Relaxed structures: Ti2SSe3

In Ti2SSe3, every Ti atom was replaced by Ge, Zr, Sn or Hf. Each began in the structure of Ti2SSe3, and the atoms and the lattice relaxed within its symmetry.

Ge2SSe3 (P3m1), held on the lattice of Ti2SSe3, relaxed in PBE+D3(BJ) (VASP):
{"group": "P3m1", "cell": {"a": 3.448, "c": 11.606}, "sites": [["Ge", "1b", "1/3", "2/3", 0.0077], ["Ge", "1b", "1/3", "2/3", 0.4965], ["S", "1a", 0, 0, 0.1272], ["Se", "1a", 0, 0, 0.6307], ["Se", "1c", "2/3", "1/3", 0.3631], ["Se", "1c", "2/3", "1/3", 0.8748]]}
